Relaxed structures: ZrMoS4

In ZrMoS4, one Zr atom in 4 was replaced by Hf or Ta. All runs used one cell of 24 atoms, in which the atoms and the lattice relaxed.

ZrMoS4 (R3m), relaxed in PBE+D3(BJ) (GPAW):
{"group": "R3m", "cell": {"a": 3.335, "c": 35.537}, "sites": [["Mo", "3a", 0, 0, 0.5001], ["S", "3a", 0, 0, 0.1245], ["S", "3a", 0, 0, 0.2091], ["S", "3a", 0, 0, 0.6205], ["S", "3a", 0, 0, 0.7122], ["Zr", "3a", 0, 0, 0.9996]]}

Hf substituting for Zr in ZrMoS4 (R3m), 1 in 4, relaxed in r2SCAN+D3(BJ) (VASP):
{"group": "R3m", "cell": {"a": 6.715, "c": 36.548}, "sites": [["Hf", "3a", 0, 0, 0.9997], ["Mo", "3a", 0, 0, 0.5001], ["Mo", "9b", 0.1667, 0.3333, 0.8335], ["S", "3a", 0, 0, 0.1259], ["S", "3a", 0, 0, 0.2078], ["S", "3a", 0, 0, 0.6219], ["S", "3a", 0, 0, 0.7107], ["S", "9b", 0, 0.5, 0.2078], ["S", "9b", 0.0027, 0.5013, 0.7103], ["S", "9b", 0.003, 0.5015, 0.6223], ["S", "9b", 0.1667, 0.3334, 0.4592], ["Zr", "9b", 0.1669, 0.3339, 0.3329]]}

Hf substituting for Zr in ZrMoS4 (R3m), 1 in 4, relaxed in PBE+D3(BJ) (GPAW):
{"group": "R3m", "cell": {"a": 6.667, "c": 35.579}, "sites": [["Hf", "3a", 0, 0, 0.9996], ["Mo", "3a", 0, 0, 0.5001], ["Mo", "9b", 0.1667, 0.3333, 0.8335], ["S", "3a", 0, 0, 0.1245], ["S", "3a", 0, 0, 0.2091], ["S", "3a", 0, 0, 0.6204], ["S", "3a", 0, 0, 0.7122], ["S", "9b", 0.0001, 0.5, 0.2091], ["S", "9b", 0.0013, 0.5006, 0.712], ["S", "9b", 0.0014, 0.5007, 0.6207], ["S", "9b", 0.1667, 0.3334, 0.4579], ["Zr", "9b", 0.1669, 0.3338, 0.3329]]}

Ta substituting for Zr in ZrMoS4 (R3m), 1 in 4, relaxed in r2SCAN+D3(BJ) (VASP):
{"group": "R3m", "cell": {"a": 6.668, "c": 36.486}, "sites": [["Mo", "3a", 0, 0, 0.5002], ["Mo", "9b", 0, 0.5, 0.5001], ["S", "3a", 0, 0, 0.1256], ["S", "3a", 0, 0, 0.208], ["S", "3a", 0, 0, 0.621], ["S", "3a", 0, 0, 0.7118], ["S", "9b", 0.0004, 0.5002, 0.1256], ["S", "9b", 0.0113, 0.5057, 0.6227], ["S", "9b", 0.0119, 0.5059, 0.71], ["S", "9b", 0.1669, 0.3337, 0.5413], ["Ta", "3a", 0, 0, 0.9995], ["Zr", "9b", 0.1686, 0.3372, 0.333]]}

Ta substituting for Zr in ZrMoS4 (R3m), 1 in 4, relaxed in PBE+D3(BJ) (GPAW):
{"group": "R3m", "cell": {"a": 6.616, "c": 35.505}, "sites": [["Mo", "3a", 0, 0, 0.4998], ["Mo", "9b", 0.1667, 0.3334, 0.8333], ["S", "3a", 0, 0, 0.2865], ["S", "3a", 0, 0, 0.3805], ["S", "3a", 0, 0, 0.7906], ["S", "3a", 0, 0, 0.8758], ["S", "9b", 0.0005, 0.5003, 0.7907], ["S", "9b", 0.1669, 0.3338, 0.2091], ["S", "9b", 0.1716, 0.3433, 0.7122], ["S", "9b", 0.172, 0.3441, 0.6217], ["Ta", "3a", 0, 0, 0.0005], ["Zr", "9b", 0.0039, 0.502, 0.0003]]}
